Crystal record: SrInCl6 (Fm-3m)

This crystal was derived from CaInF6 (Fm-3m) by replacing Ca by Sr, then replacing F by Cl.

Method
Our DFT code relaxed the cell in r2SCAN, with our DFT code's soft PAW datasets, plane waves to 500 eV, Gaussian smearing of 0.1 eV. A copy was also relaxed with the hybrid HSE06 (our DFT code) and PBEsol (our DFT code).

Computing times, on virtual CPUs of a shared AMD EPYC server
Method | k-points | One run
r2SCAN (our DFT code) | 7×7×7 | 38 s on 1 CPU
r2SCAN (GPAW) | 7×7×7 | not given
PBEsol (our DFT code) | 7×7×7 | 25 s on 1 CPU
r2SCAN+D3(BJ) (our DFT code) | 7×7×7 | 37 s on 1 CPU
HSE06 (our DFT code) | 6×6×6 | 38 s on 8 CPUs
One run is the wall time to compute the 8-atom cell from scratch, at fixed geometry with those k-points, plus any analysis of its bands, orbitals and charges, which differs between methods.

A machine-learned potential finds that this structure, once disturbed, distorts and gains at least 80 meV per atom. HSE06 tends to make a metal's bands too wide and its moments too large, so a GGA is often nearer to measurement. The density of states is a broadened average over interpolated bands, and can be 20% or more from the value at the Fermi level itself.

Properties
Formation energy (eV/atom): r2SCAN gives −1.528, HSE06 gives −1.319, PBEsol gives −1.325
Volume per atom (Å³): r2SCAN gives 38.92, HSE06 gives 39.02, PBEsol gives 37.99
Density of states within 0.4 eV of E_F (states/eV per atom): r2SCAN gives 1.28, HSE06 gives 1.12, PBEsol gives 1.24

It has no band gap in r2SCAN, and the states at the Fermi level are mainly Cl p. It has none in HSE06 either.

Stability
At 0 K, r2SCAN finds it unstable, with imaginary vibration at the zone centre (down to 27i cm⁻¹).

Structure
The crystal is cubic (Fm-3m). Its primitive cell in JSON:
{"lattice_angstrom": [[0.0, 5.3794, 5.3794], [5.3794, 0.0, 5.3794], [5.3794, 5.3794, 0.0]], "species": ["Cl", "Cl", "Cl", "Cl", "Cl", "Cl", "Sr", "In"], "fractional": [[0.733, 0.267, 0.267], [0.267, 0.733, 0.733], [0.267, 0.733, 0.267], [0.733, 0.267, 0.733], [0.267, 0.267, 0.733], [0.733, 0.733, 0.267], [0.0, 0.0, 0.0], [0.5, 0.5, 0.5]]}